Relaxed structures: K2AuSb

In K2AuSb, one Sb atom in 8 was replaced by Ge or Se. All runs used one cell of 32 atoms, in which the atoms and the lattice relaxed.

Ge substituting for Sb in K2AuSb (Cmcm), 1 in 8, spin-polarized, relaxed in r2SCAN:
{"group": "Amm2", "cell": {"a": 10.397, "b": 13.162, "c": 15.749}, "sites": [["Au", "4d", 0, 0.1215, 0.8764], ["Au", "4d", 0, 0.1271, 0.3759], ["Au", "4e", 0.5, 0.1218, 0.1193], ["Au", "4e", 0.5, 0.1249, 0.6239], ["Ge", "2b", 0.5, 0, 0.9987], ["K", "4c", 0.17, 0, 0.5409], ["K", "4c", 0.1755, 0, 0.0449], ["K", "4c", 0.3332, 0, 0.2894], ["K", "4c", 0.3338, 0, 0.7936], ["K", "8f", 0.1691, 0.2489, 0.7092], ["K", "8f", 0.3325, 0.2498, 0.4581], ["Sb", "2a", 0, 0, 0.2447], ["Sb", "2a", 0, 0, 0.7414], ["Sb", "2b", 0.5, 0, 0.4911], ["Sb", "4d", 0, 0.2472, 0.0081], ["Sb", "4e", 0.5, 0.2488, 0.2551]]}

Ge substituting for Sb in K2AuSb (Cmcm), 1 in 8, spin-polarized, relaxed in PBEsol:
{"group": "Amm2", "cell": {"a": 10.327, "b": 12.856, "c": 15.704}, "sites": [["Au", "4d", 0, 0.1213, 0.8761], ["Au", "4d", 0, 0.1281, 0.3756], ["Au", "4e", 0.5, 0.1234, 0.12], ["Au", "4e", 0.5, 0.1239, 0.6238], ["Ge", "2b", 0.5, 0, 0.9993], ["K", "4c", 0.1716, 0, 0.5417], ["K", "4c", 0.176, 0, 0.0464], ["K", "4c", 0.332, 0, 0.7955], ["K", "4c", 0.3322, 0, 0.2898], ["K", "8f", 0.1709, 0.2487, 0.7076], ["K", "8f", 0.3312, 0.2498, 0.957], ["Sb", "2a", 0, 0, 0.2441], ["Sb", "2a", 0, 0, 0.7398], ["Sb", "2b", 0.5, 0, 0.4891], ["Sb", "4d", 0, 0.2467, 0.0093], ["Sb", "4e", 0.5, 0.2497, 0.7565]]}

Se substituting for Sb in K2AuSb (Cmcm), 1 in 8, relaxed in r2SCAN:
{"group": "Amm2", "cell": {"a": 10.355, "b": 13.072, "c": 15.841}, "sites": [["Au", "4d", 0, 0.1193, 0.8764], ["Au", "4d", 0, 0.127, 0.3757], ["Au", "4e", 0.5, 0.1044, 0.1327], ["Au", "4e", 0.5, 0.1137, 0.6249], ["K", "4c", 0.1724, 0, 0.5422], ["K", "4c", 0.1861, 0, 0.0463], ["K", "4c", 0.3268, 0, 0.2968], ["K", "4c", 0.3292, 0, 0.7946], ["K", "8f", 0.1668, 0.2489, 0.7086], ["K", "8f", 0.3354, 0.246, 0.9586], ["Sb", "2a", 0, 0, 0.2439], ["Sb", "2a", 0, 0, 0.7397], ["Sb", "2b", 0.5, 0, 0.4845], ["Sb", "4d", 0, 0.2459, 0.007], ["Sb", "4e", 0.5, 0.2491, 0.747], ["Se", "2b", 0.5, 0, 0.9757]]}

Se substituting for Sb in K2AuSb (Cmcm), 1 in 8, relaxed in PBEsol:
{"group": "Amm2", "cell": {"a": 10.303, "b": 12.802, "c": 15.729}, "sites": [["Au", "4d", 0, 0.1187, 0.8764], ["Au", "4d", 0, 0.1293, 0.3751], ["Au", "4e", 0.5, 0.1086, 0.1288], ["Au", "4e", 0.5, 0.1187, 0.6246], ["K", "4c", 0.1718, 0, 0.5423], ["K", "4c", 0.1823, 0, 0.0468], ["K", "4c", 0.3259, 0, 0.2971], ["K", "4c", 0.3273, 0, 0.7945], ["K", "8f", 0.1684, 0.2488, 0.7074], ["K", "8f", 0.3313, 0.2479, 0.9568], ["Sb", "2a", 0, 0, 0.2438], ["Sb", "2a", 0, 0, 0.738], ["Sb", "2b", 0.5, 0, 0.4866], ["Sb", "4d", 0, 0.2451, 0.0089], ["Sb", "4e", 0.5, 0.2478, 0.251], ["Se", "2b", 0.5, 0, 0.9832]]}
